Crystal record: K2Sr2Ge2O7 (P-3)

This crystal was built from K2Pb2Ge2O7 (P-3) by replacing Pb by Sr.

How was it computed?
r2SCAN: meta-GGA DFT (VASP), gave the structure
HSE06: hybrid DFT (VASP), relaxed for itself
PBEsol: plane-wave DFT (VASP), relaxed for itself

Computing times, on virtual CPUs of a shared Intel Xeon server
Method | k-points | One run
r2SCAN (VASP) | 5×5×3 | 5.2 min on 1 CPU
PBEsol (VASP) | 5×5×3 | 3.3 min on 1 CPU
mBEEF (VASP) | 5×5×3 | 4.6 min on 2 CPUs
HSE06 (VASP) | 3×3×2 | 4.7 min on 16 CPUs
One run is the wall time to compute the 13-atom cell from scratch, at fixed geometry with those k-points, plus any analysis of its bands, orbitals and charges, which differs between methods. Semilocal runs correct the energies, forces and stresses of HSE06 (VASP) for a coarse k-mesh, and a single run's time leaves them out.

A machine-learned potential finds that this structure, once disturbed, distorts and gains at least 138 meV per atom. The HSE06 k-mesh is coarse, which can put its gap about 0.05 eV off.

Where are the atoms?
data_K2Sr2Ge2O7
_symmetry_space_group_name_H-M 'P-3'
_symmetry_Int_Tables_number 147
_cell_length_a 5.812
_cell_length_b 5.812
_cell_length_c 8.005
_cell_angle_alpha 90
_cell_angle_beta 90
_cell_angle_gamma 120
loop_
_atom_site_label
_atom_site_fract_x
_atom_site_fract_y
_atom_site_fract_z
O1 0 0 0
O2 0.3086 0.2776 0.2703
K1 0.3333 0.6667 0.4571
Ge1 0 0 0.2252
Sr1 0.6667 0.3333 0.1068

K has 6 O at 2.65 to 2.92 Å; Sr has 3 O at 2.34 Å; Ge has 4 O at 1.75 to 1.80 Å.

What does the calculation predict?
Property | Method and value
Band gap (eV) | r2SCAN gives 3.53, HSE06 gives 4.45, PBEsol gives 2.89
Formation energy (eV/atom) | r2SCAN gives −2.192, HSE06 gives −2.074, PBEsol gives −2.068
Volume per atom (Å³) | r2SCAN gives 18.01, HSE06 gives 18.69, PBEsol gives 18.07
Harmonic-mean electron mass (m_e) | r2SCAN gives 0.463, PBEsol gives 0.447
Long-wavelength refractive index | PBEsol gives 1.74

In r2SCAN the gap is indirect; the valence edge is mainly O p.

What is known of its stability?
At 0 K, r2SCAN finds it unstable against strain.